Relaxed structures: TaSi3C4

In TaSi3C4, one Ta atom in 4 was replaced by Sc or Nb. All runs used one cell of 32 atoms, in which the atoms and the lattice relaxed.

Sc substituting for Ta in TaSi3C4 (Amm2), 1 in 4, relaxed in r2SCAN:
{"group": "Imm2", "cell": {"a": 6.414, "b": 12.646, "c": 9.019}, "sites": [["C", "4c", 0.2319, 0.5, 0.2587], ["C", "4c", 0.2322, 0, 0.2592], ["C", "4d", 0, 0.1247, 0.0003], ["C", "4d", 0, 0.1358, 0.4812], ["C", "4d", 0, 0.3748, 0], ["C", "4d", 0, 0.3771, 0.4879], ["C", "8e", 0.2346, 0.252, 0.2554], ["Sc", "2a", 0, 0, 0.6196], ["Si", "2a", 0, 0, 0.127], ["Si", "2b", 0, 0.5, 0.1301], ["Si", "4d", 0, 0.2506, 0.1253], ["Si", "8e", 0.249, 0.1222, 0.8725], ["Si", "8e", 0.2493, 0.127, 0.3744], ["Ta", "2b", 0, 0.5, 0.6325], ["Ta", "4d", 0, 0.2523, 0.6283]]}

Sc substituting for Ta in TaSi3C4 (Amm2), 1 in 4, relaxed in PBEsol:
{"group": "Imm2", "cell": {"a": 6.404, "b": 12.613, "c": 9.005}, "sites": [["C", "4c", 0.2327, 0.5, 0.7407], ["C", "4c", 0.2327, 0, 0.7419], ["C", "4d", 0, 0.1227, 0.5125], ["C", "4d", 0, 0.1252, 0.9999], ["C", "4d", 0, 0.3641, 0.5189], ["C", "4d", 0, 0.3753, 0.9996], ["C", "8e", 0.2349, 0.2482, 0.7445], ["Sc", "2b", 0, 0.5, 0.3808], ["Si", "2a", 0, 0, 0.8703], ["Si", "2b", 0, 0.5, 0.8733], ["Si", "4d", 0, 0.2495, 0.8747], ["Si", "8e", 0.2475, 0.3777, 0.1274], ["Si", "8e", 0.2495, 0.1269, 0.1252], ["Ta", "2a", 0, 0, 0.3678], ["Ta", "4d", 0, 0.2476, 0.3717]]}

Nb substituting for Ta in TaSi3C4 (Amm2), 1 in 4, relaxed in r2SCAN:
{"group": "Imm2", "cell": {"a": 6.412, "b": 12.58, "c": 9.027}, "sites": [["C", "4c", 0.2317, 0, 0.7417], ["C", "4c", 0.2339, 0.5, 0.7438], ["C", "4d", 0, 0.1249, 0.0002], ["C", "4d", 0, 0.1258, 0.5128], ["C", "4d", 0, 0.3749, 0.9999], ["C", "4d", 0, 0.3749, 0.5154], ["C", "8e", 0.2333, 0.2499, 0.7434], ["Nb", "2b", 0, 0.5, 0.3698], ["Si", "2a", 0, 0, 0.8732], ["Si", "2b", 0, 0.5, 0.8739], ["Si", "4d", 0, 0.2499, 0.8736], ["Si", "8e", 0.2476, 0.375, 0.1274], ["Si", "8e", 0.2483, 0.1249, 0.1275], ["Ta", "2a", 0, 0, 0.3724], ["Ta", "4d", 0, 0.2514, 0.3713]]}

Nb substituting for Ta in TaSi3C4 (Amm2), 1 in 4, relaxed in PBEsol:
{"group": "Imm2", "cell": {"a": 6.399, "b": 12.543, "c": 9.017}, "sites": [["C", "4c", 0.2332, 0, 0.7423], ["C", "4c", 0.2344, 0.5, 0.7436], ["C", "4d", 0, 0.1249, 0.9999], ["C", "4d", 0, 0.1255, 0.5135], ["C", "4d", 0, 0.3749, 0.5154], ["C", "4d", 0, 0.3749, 0.9997], ["C", "8e", 0.2341, 0.2498, 0.7434], ["Nb", "2b", 0, 0.5, 0.3715], ["Si", "2a", 0, 0, 0.8734], ["Si", "2b", 0, 0.5, 0.8739], ["Si", "4d", 0, 0.2499, 0.8737], ["Si", "8e", 0.2466, 0.3751, 0.1268], ["Si", "8e", 0.2468, 0.125, 0.127], ["Ta", "2a", 0, 0, 0.3724], ["Ta", "4d", 0, 0.251, 0.3719]]}
